Magnetic moments of Dy7Mn4HgGa12 (P4/m)

The starting structure is that of Dy7Co4InGe12 (P4/m), with Co replaced by Mn, Ge replaced by Ga, and In replaced by Hg.

Method
VASP relaxed the atoms and the lattice in PBE, with PBE PAW potentials (Mn_pv, Ga_d, Dy_3, Hg), a 520 eV cutoff, Gaussian smearing of 0.1 eV and 3×3×6 k-points along the computed cell's own vectors. The spins are collinear and spin–orbit coupling is left out, so no moment has an orbital part. An atom's moment is the part within a sphere round it, so the atoms' moments needn't add up to the cell's. In a test, such moments on V to Ni lay typically 0.2 to 0.4 μB from measured ordered moments. In a test, a search of spin orders like the one below ended with antiparallel spins for three in four known antiferromagnets, and with parallel ones for seven in eight ferromagnets.

Computing times, on virtual CPUs of a shared Intel Xeon server
Method | k-points | Work | Runs | Total CPU time
PBE (VASP) | 3×3×6 | 1 cell of 24 atoms, relaxed | 8 | 8.7 h
A total includes any relaxation, mostly from another method's geometry, and further runs for band edges, spin states, other properties or references, whose cells and meshes can differ.

The 4f electrons of Dy are frozen in the core, as in Dy³⁺, so no computed moment includes theirs. By Hund's rules the free ion has 10 μB, from spin and orbit together, and a crystal's field can lower that. The PBE formation energy is against the pure elements, each relaxed by the same method, and has no fitted corrections. In a test on known compounds, such values lay typically 0.05 eV per atom from measured enthalpies, and over 0.18 in one case of ten. It doesn't show whether the crystal is stable against other compounds.

Structure
The crystal is tetragonal (P4/m). Its 24-atom cell in extended XYZ format, in Å:
24
Lattice="10.6547 0 0 0 10.6547 0 0 0 4.2578" pbc="T T T"
Mn 7.392 1.095 0
Mn 3.263 9.559 0
Mn 9.559 7.392 0
Mn 1.095 3.263 0
Ga 9.293 2.768 0
Ga 2.249 5.479 0
Ga 1.362 7.887 0
Ga 0.5 2.101 2.129
Ga 8.554 0.5 2.129
Ga 2.101 10.154 2.129
Ga 8.406 5.176 0
Ga 10.154 8.554 2.129
Ga 5.176 2.249 0
Ga 2.768 1.362 0
Ga 7.887 9.293 0
Ga 5.479 8.406 0
Dy 3.316 3.613 2.129
Dy 3.613 7.338 2.129
Dy 5.327 0 2.129
Dy 7.338 7.041 2.129
Dy 7.041 3.316 2.129
Dy 0 5.327 2.129
Dy 0 0 0
Hg 5.327 5.327 0

Spin moments in μB, without the 4f electrons of Dy, in the same order of atoms:
PBE: 2.83 2.83 −2.83 −2.83 −0.02 0.04 −0.02 0.04 −0.04 −0.04 0.04 0.04 −0.04 0.02 0.02 −0.04 0.07 −0.07 −0.02 0.07 −0.07 0.02 0.00 0.00

Results
Net spin moment of the 24-atom cell, without the 4f electrons of Dy: PBE gives 0.00 μB
Formation energy: PBE gives −0.424 eV/atom
Volume: PBE gives 20.14 Å³ per atom

In PBE the state given has antiparallel spins that cancel, and no gap or one of under 0.1 eV. Its spins started with sizes of 4 μB on Mn. The crystal was first relaxed from a start with parallel spins, and two other patterns of signs were then tried at that geometry. The lower lay 38 meV per atom of Mn below the first state, so it was relaxed in its turn and is the one given. The first had parallel spins, with a net moment of 10.75 μB for this cell. An order that wasn't tried may lie lower. The relaxation kept the symmetry of the atoms and their starting spins. Any distortions of under 0.02 Å were then averaged out.